Relaxed structures: CuCl

In CuCl, one Cl atom in 16 was replaced by S, Se or Br. All runs used one cell of 32 atoms, in which the atoms and the lattice relaxed.

S substituting for Cl in CuCl (F-43m), 1 in 16, relaxed in r2SCAN (VASP):
{"group": "I-43m", "cell": {"a": 10.71}, "sites": [["Cl", "6b", 0, 0, 0.5], ["Cl", "24g", 0.0045, 0.2519, 0.2519], ["Cu", "8c", 0.1161, 0.1161, 0.1161], ["Cu", "24g", 0.123, 0.123, 0.631], ["S", "2a", 0, 0, 0]]}

S substituting for Cl in CuCl (F-43m), 1 in 16, relaxed in PBEsol (GPAW):
{"group": "I-43m", "cell": {"a": 10.62}, "sites": [["Cl", "6b", 0, 0, 0.5], ["Cl", "24g", 0.0036, 0.2515, 0.2515], ["Cu", "8c", 0.1171, 0.1171, 0.1171], ["Cu", "24g", 0.1237, 0.1237, 0.6295], ["S", "2a", 0, 0, 0]]}

Se substituting for Cl in CuCl (F-43m), 1 in 16, relaxed in r2SCAN (VASP):
{"group": "I-43m", "cell": {"a": 10.744}, "sites": [["Cl", "6b", 0, 0, 0.5], ["Cl", "24g", 0.0037, 0.2536, 0.2536], ["Cu", "8c", 0.1227, 0.1227, 0.1227], ["Cu", "24g", 0.1221, 0.1221, 0.6317], ["Se", "2a", 0, 0, 0]]}

Se substituting for Cl in CuCl (F-43m), 1 in 16, relaxed in PBEsol (GPAW):
{"group": "I-43m", "cell": {"a": 10.654}, "sites": [["Cl", "6b", 0, 0, 0.5], ["Cl", "24g", 0.0028, 0.2532, 0.2532], ["Cu", "8c", 0.1236, 0.1236, 0.1236], ["Cu", "24g", 0.1228, 0.1228, 0.6302], ["Se", "2a", 0, 0, 0]]}

Br substituting for Cl in CuCl (F-43m), 1 in 16, relaxed in r2SCAN (VASP):
{"group": "I-43m", "cell": {"a": 10.75}, "sites": [["Br", "2a", 0, 0, 0], ["Cl", "6b", 0, 0, 0.5], ["Cl", "24g", 0.0004, 0.2522, 0.2522], ["Cu", "8c", 0.1313, 0.1313, 0.1313], ["Cu", "24g", 0.1233, 0.1233, 0.6276]]}

Br substituting for Cl in CuCl (F-43m), 1 in 16, relaxed in PBEsol (GPAW):
{"group": "I-43m", "cell": {"a": 10.66}, "sites": [["Br", "2a", 0, 0, 0], ["Cl", "6b", 0, 0, 0.5], ["Cl", "24g", 0.0001, 0.2521, 0.2521], ["Cu", "8c", 0.1317, 0.1317, 0.1317], ["Cu", "24g", 0.1235, 0.1235, 0.6271]]}
